Relaxed structures: GaAlAsSb

Shear strain was applied to GaAlAsSb between [0001] and [1-100]. The strain is the decrease of the right angle between them, in hundredths of a radian. Indices refer to the conventional cell of the ordered crystal (R3m). Only the atoms relaxed in the strained cells.

GaAlAsSb (R3m), +2.25% shear strain between [0001] and [1-100], relaxed in PBEsol (VASP):
{"group": "Cm", "cell": {"a": 7.256, "b": 4.189, "c": 7.203, "beta": 108.32}, "sites": [["Al", "2a", 0.0048, 0, 0.0161], ["As", "2a", 0.1254, 0, 0.3759], ["Ga", "2a", 0.4942, 0, 0.4857], ["Sb", "2a", 0.1256, 0.5, 0.8723]]}

GaAlAsSb (R3m), +4.5% shear strain between [0001] and [1-100], relaxed in PBEsol (VASP):
{"group": "Cm", "cell": {"a": 7.257, "b": 4.189, "c": 7.153, "beta": 107.17}, "sites": [["Al", "2a", 0.0042, 0, 0.0162], ["As", "2a", 0.1255, 0, 0.3759], ["Ga", "2a", 0.4933, 0, 0.4858], ["Sb", "2a", 0.1269, 0.5, 0.8722]]}

GaAlAsSb (R3m), +6.75% shear strain between [0001] and [1-100], relaxed in PBEsol (VASP):
{"group": "Cm", "cell": {"a": 7.26, "b": 4.189, "c": 7.103, "beta": 106.01}, "sites": [["Al", "2a", 0.0037, 0, 0.0163], ["As", "2a", 0.1257, 0, 0.3758], ["Ga", "2a", 0.4924, 0, 0.4858], ["Sb", "2a", 0.1282, 0.5, 0.872]]}
